Relaxed structures: Mg3Sn2ZnO6

Hydrostatic pressure was applied to Mg3Sn2ZnO6. The atoms and the lattice relaxed at each pressure.

Mg3Sn2ZnO6 (P4mm), unstable to distortion according to a learned potential, relaxed in rev-vdW-DF2 (VASP):
{"group": "P4mm", "cell": {"a": 3.93, "c": 12.728}, "sites": [["Mg", "1a", 0, 0, 0.3691], ["Mg", "1a", 0, 0, 0.9981], ["Mg", "1b", 0.5, 0.5, 0.9797], ["O", "2c", 0, 0.5, 0.3348], ["O", "2c", 0, 0.5, 0.7026], ["O", "2c", 0, 0.5, 0.9836], ["Sn", "1b", 0.5, 0.5, 0.2495], ["Sn", "1b", 0.5, 0.5, 0.6166], ["Zn", "1a", 0, 0, 0.745]]}

Mg3Sn2ZnO6 (P4mm), unstable to distortion according to a learned potential, relaxed in r2SCAN+D3(BJ) (VASP):
{"group": "P4mm", "cell": {"a": 3.881, "c": 12.486}, "sites": [["Mg", "1a", 0, 0, 0.3708], ["Mg", "1a", 0, 0, 0.9998], ["Mg", "1b", 0.5, 0.5, 0.9728], ["O", "2c", 0, 0.5, 0.3335], ["O", "2c", 0, 0.5, 0.7064], ["O", "2c", 0, 0.5, 0.9783], ["Sn", "1b", 0.5, 0.5, 0.2484], ["Sn", "1b", 0.5, 0.5, 0.6204], ["Zn", "1a", 0, 0, 0.7513]]}

Mg3Sn2ZnO6 (P4mm), at 1.5 GPa, relaxed in HSE06+D3 (VASP):
{"group": "P4mm", "cell": {"a": 3.871, "c": 12.221}, "sites": [["Mg", "1a", 0, 0, 0.0011], ["Mg", "1a", 0, 0, 0.373], ["Mg", "1b", 0.5, 0.5, 0.9817], ["O", "2c", 0, 0.5, 0.3343], ["O", "2c", 0, 0.5, 0.7009], ["O", "2c", 0, 0.5, 0.9816], ["Sn", "1b", 0.5, 0.5, 0.249], ["Sn", "1b", 0.5, 0.5, 0.6146], ["Zn", "1a", 0, 0, 0.747]]}

Mg3Sn2ZnO6 (P4mm), at 1.5 GPa, relaxed in rev-vdW-DF2 (VASP):
{"group": "P4mm", "cell": {"a": 3.905, "c": 11.972}, "sites": [["Mg", "1a", 0, 0, 0.0049], ["Mg", "1a", 0, 0, 0.3781], ["Mg", "1b", 0.5, 0.5, 0.9666], ["O", "2c", 0, 0.5, 0.3398], ["O", "2c", 0, 0.5, 0.7015], ["O", "2c", 0, 0.5, 0.9797], ["Sn", "1b", 0.5, 0.5, 0.2491], ["Sn", "1b", 0.5, 0.5, 0.6099], ["Zn", "1a", 0, 0, 0.7494]]}

Mg3Sn2ZnO6 (P4mm), at 1.5 GPa, relaxed in r2SCAN+D3(BJ) (VASP):
{"group": "P4mm", "cell": {"a": 3.858, "c": 11.912}, "sites": [["Mg", "1a", 0, 0, 0.0054], ["Mg", "1a", 0, 0, 0.3781], ["Mg", "1b", 0.5, 0.5, 0.9647], ["O", "2c", 0, 0.5, 0.337], ["O", "2c", 0, 0.5, 0.7047], ["O", "2c", 0, 0.5, 0.9757], ["Sn", "1b", 0.5, 0.5, 0.248], ["Sn", "1b", 0.5, 0.5, 0.6144], ["Zn", "1a", 0, 0, 0.7545]]}

Mg3Sn2ZnO6 (P4mm), at 3 GPa, relaxed in HSE06+D3 (VASP):
{"group": "P4mm", "cell": {"a": 3.85, "c": 11.779}, "sites": [["Mg", "1a", 0, 0, 0.0066], ["Mg", "1a", 0, 0, 0.3779], ["Mg", "1b", 0.5, 0.5, 0.9727], ["O", "2c", 0, 0.5, 0.3358], ["O", "2c", 0, 0.5, 0.7013], ["O", "2c", 0, 0.5, 0.9786], ["Sn", "1b", 0.5, 0.5, 0.2475], ["Sn", "1b", 0.5, 0.5, 0.6119], ["Zn", "1a", 0, 0, 0.7519]]}

Mg3Sn2ZnO6 (P4mm), at 3 GPa, relaxed in rev-vdW-DF2 (VASP):
{"group": "P4mm", "cell": {"a": 3.884, "c": 11.554}, "sites": [["Mg", "1a", 0, 0, 0.0103], ["Mg", "1a", 0, 0, 0.3819], ["Mg", "1b", 0.5, 0.5, 0.9596], ["O", "2c", 0, 0.5, 0.3409], ["O", "2c", 0, 0.5, 0.7016], ["O", "2c", 0, 0.5, 0.9784], ["Sn", "1b", 0.5, 0.5, 0.2468], ["Sn", "1b", 0.5, 0.5, 0.6063], ["Zn", "1a", 0, 0, 0.7533]]}

Mg3Sn2ZnO6 (P4mm), at 3 GPa, relaxed in r2SCAN+D3(BJ) (VASP):
{"group": "P4mm", "cell": {"a": 3.838, "c": 11.563}, "sites": [["Mg", "1a", 0, 0, 0.01], ["Mg", "1a", 0, 0, 0.382], ["Mg", "1b", 0.5, 0.5, 0.9595], ["O", "2c", 0, 0.5, 0.3381], ["O", "2c", 0, 0.5, 0.704], ["O", "2c", 0, 0.5, 0.9745], ["Sn", "1b", 0.5, 0.5, 0.2465], ["Sn", "1b", 0.5, 0.5, 0.6111], ["Zn", "1a", 0, 0, 0.7578]]}

Mg3Sn2ZnO6 (P4mm), at 4.5 GPa, relaxed in HSE06+D3 (VASP):
{"group": "P4mm", "cell": {"a": 3.829, "c": 11.459}, "sites": [["Mg", "1a", 0, 0, 0.0111], ["Mg", "1a", 0, 0, 0.3819], ["Mg", "1b", 0.5, 0.5, 0.9659], ["O", "2c", 0, 0.5, 0.3368], ["O", "2c", 0, 0.5, 0.7014], ["O", "2c", 0, 0.5, 0.9764], ["Sn", "1b", 0.5, 0.5, 0.2462], ["Sn", "1b", 0.5, 0.5, 0.6095], ["Zn", "1a", 0, 0, 0.7561]]}

Mg3Sn2ZnO6 (P4mm), at 4.5 GPa, relaxed in rev-vdW-DF2 (VASP):
{"group": "P4mm", "cell": {"a": 3.866, "c": 11.251}, "sites": [["Mg", "1a", 0, 0, 0.0144], ["Mg", "1a", 0, 0, 0.3853], ["Mg", "1b", 0.5, 0.5, 0.9545], ["O", "2c", 0, 0.5, 0.3419], ["O", "2c", 0, 0.5, 0.7012], ["O", "2c", 0, 0.5, 0.9776], ["Sn", "1b", 0.5, 0.5, 0.2452], ["Sn", "1b", 0.5, 0.5, 0.6032], ["Zn", "1a", 0, 0, 0.7561]]}

Mg3Sn2ZnO6 (P4mm), at 4.5 GPa, relaxed in r2SCAN+D3(BJ) (VASP):
{"group": "P4mm", "cell": {"a": 3.82, "c": 11.297}, "sites": [["Mg", "1a", 0, 0, 0.0138], ["Mg", "1a", 0, 0, 0.3852], ["Mg", "1b", 0.5, 0.5, 0.9552], ["O", "2c", 0, 0.5, 0.3387], ["O", "2c", 0, 0.5, 0.7035], ["O", "2c", 0, 0.5, 0.9735], ["Sn", "1b", 0.5, 0.5, 0.2451], ["Sn", "1b", 0.5, 0.5, 0.6084], ["Zn", "1a", 0, 0, 0.7607]]}

Mg3Sn2ZnO6 (P4mm), at 6 GPa, relaxed in HSE06+D3 (VASP):
{"group": "P4mm", "cell": {"a": 3.811, "c": 11.211}, "sites": [["Mg", "1a", 0, 0, 0.0151], ["Mg", "1a", 0, 0, 0.385], ["Mg", "1b", 0.5, 0.5, 0.9604], ["O", "2c", 0, 0.5, 0.3374], ["O", "2c", 0, 0.5, 0.7014], ["O", "2c", 0, 0.5, 0.9748], ["Sn", "1b", 0.5, 0.5, 0.2449], ["Sn", "1b", 0.5, 0.5, 0.6075], ["Zn", "1a", 0, 0, 0.7598]]}

Mg3Sn2ZnO6 (P4mm), at 6 GPa, relaxed in rev-vdW-DF2 (VASP):
{"group": "P4mm", "cell": {"a": 3.849, "c": 11.016}, "sites": [["Mg", "1a", 0, 0, 0.018], ["Mg", "1a", 0, 0, 0.388], ["Mg", "1b", 0.5, 0.5, 0.95], ["O", "2c", 0, 0.5, 0.3424], ["O", "2c", 0, 0.5, 0.7011], ["O", "2c", 0, 0.5, 0.9768], ["Sn", "1b", 0.5, 0.5, 0.2436], ["Sn", "1b", 0.5, 0.5, 0.6007], ["Zn", "1a", 0, 0, 0.759]]}

Mg3Sn2ZnO6 (P4mm), at 6 GPa, relaxed in r2SCAN+D3(BJ) (VASP):
{"group": "P4mm", "cell": {"a": 3.802, "c": 11.09}, "sites": [["Mg", "1a", 0, 0, 0.0174], ["Mg", "1a", 0, 0, 0.3877], ["Mg", "1b", 0.5, 0.5, 0.951], ["O", "2c", 0, 0.5, 0.3388], ["O", "2c", 0, 0.5, 0.7035], ["O", "2c", 0, 0.5, 0.9725], ["Sn", "1b", 0.5, 0.5, 0.2435], ["Sn", "1b", 0.5, 0.5, 0.6066], ["Zn", "1a", 0, 0, 0.7643]]}
